Relaxed structures: Pd2AgSn8

Films of Pd2AgSn8 were cut with (100) or (110) faces. Each has the bulk's composition, and bare surfaces. Indices refer to the conventional cell of the ordered crystal (C2/m). The in-plane lattice was held at the bulk's, and all atoms relaxed.

Pd2AgSn8 (C2/m), relaxed in PBEsol (VASP):
{"group": "C2/m", "cell": {"a": 8.421, "b": 11.298, "c": 5.575, "beta": 102.58}, "sites": [["Ag", "2c", 0, 0, 0.5], ["Pd", "4g", 0, 0.3165, 0], ["Sn", "4h", 0, 0.2551, 0.5], ["Sn", "4i", 0.1624, 0.5, 0.2825], ["Sn", "8j", 0.2092, 0.1329, 0.1491]]}

The (100) surface of Pd2AgSn8 (C2/m), 8.2 Å film, relaxed in r2SCAN (VASP):
22
Lattice="11.0716 0 0 0 5.762 0 0 0 20.5467" pbc="T T F"
Sn 4.09 3.575 6.76
Sn 6.982 3.575 6.76
Sn 0 3.285 7.123
Sn 2.372 1.437 7.774
Sn 8.7 1.437 7.774
Pd 2.141 4.508 8.36
Pd 8.93 4.508 8.36
Ag 5.536 1.898 8.567
Sn 0 0.053 9.362
Sn 3.997 5.626 9.994
Sn 7.075 5.626 9.994
Sn 1.539 3.055 10.553
Sn 9.532 3.055 10.553
Sn 5.536 2.866 11.184
Ag 0 1.021 11.979
Pd 3.394 4.172 12.187
Pd 7.677 4.172 12.187
Sn 3.164 1.482 12.773
Sn 7.907 1.482 12.773
Sn 5.536 5.395 13.424
Sn 1.446 5.105 13.786
Sn 9.626 5.105 13.786

The (100) surface of Pd2AgSn8 (C2/m), 8.2 Å film, relaxed in PBEsol (VASP):
22
Lattice="11.2964 0 0 0 5.5755 0 0 0 20.5467" pbc="T T F"
Sn 4.195 3.622 6.769
Sn 7.102 3.622 6.769
Sn 0 3.07 7.248
Sn 2.617 1.411 7.809
Sn 8.68 1.411 7.809
Pd 2.14 4.315 8.36
Pd 9.157 4.315 8.36
Ag 5.648 1.978 8.648
Sn 0 0.24 9.148
Sn 4.15 5.287 9.886
Sn 7.147 5.287 9.886
Sn 1.498 3.112 10.661
Sn 9.798 3.112 10.661
Sn 5.648 2.584 11.399
Ag 0 0.846 11.899
Pd 3.509 4.085 12.187
Pd 7.788 4.085 12.187
Sn 3.031 1.413 12.737
Sn 8.265 1.413 12.737
Sn 5.648 5.33 13.299
Sn 1.453 4.778 13.778
Sn 9.843 4.778 13.778
